Tetragonal Ta2Ru6Al3Zn from first principles

Ta2Ru6Al3Zn was derived from TaRh3In2 (P4/mmm) by replacing Rh by Ru, then replacing In by Al, then replacing 25% of the Al by Zn in an ordered pattern.

The geometry is from r2SCAN (500 eV cutoff) under symmetry constraints. Values from PBEsol and the machine-learned potential MACE-MPA-0 follow a separate relaxation.

Computing times, on virtual CPUs of a shared AMD EPYC server
Method | k-points | One run
r2SCAN | 7×7×7 | 93 s on 1 CPU
PBEsol | 7×7×7 | 57 s on 1 CPU
MACE-MPA-0 | n/a | under 1 s on 1 CPU
One run is the wall time to compute the 12-atom cell from scratch, at fixed geometry with those k-points, plus any analysis of its bands, orbitals and charges, which differs between methods.

The density of states is a broadened average over interpolated bands, and can be 20% or more from the value at the Fermi level itself.

data_Ta2Ru6Al3Zn
_symmetry_space_group_name_H-M 'I4mm'
_symmetry_Int_Tables_number 107
_cell_length_a 4.356
_cell_length_b 4.356
_cell_length_c 17.937
_cell_angle_alpha 90
_cell_angle_beta 90
_cell_angle_gamma 90
loop_
_atom_site_label
_atom_site_fract_x
_atom_site_fract_y
_atom_site_fract_z
Ru1 0 0.5 0.2505
Ru2 0 0.5 0.0853
Ru3 0 0.5 0.4144
Zn1 0 0 0.1704
Al1 0 0 0.6722
Al2 0 0 0.3274
Al3 0 0 0.8283
Ta1 0 0 0.0013
Ta2 0 0 0.5

Property | r2SCAN | PBEsol | MACE-MPA-0
Formation energy (eV/atom) | −0.611 | −0.524 | −0.546
Volume per atom (Å³) | 14.18 | 14.03 | 14.54
Bulk modulus (GPa) | n/a | 235 | 208
Density of states within 0.4 eV of E_F (states/eV per atom) | 0.50 | 0.54 | n/a
Shear modulus (GPa) | n/a | 116 | 112
Debye temperature from elasticity (K) | n/a | 448 | 442

It has no band gap in r2SCAN, and the states at the Fermi level are mainly Ru d.

At 0 K, r2SCAN finds no imaginary vibration at the zone centre.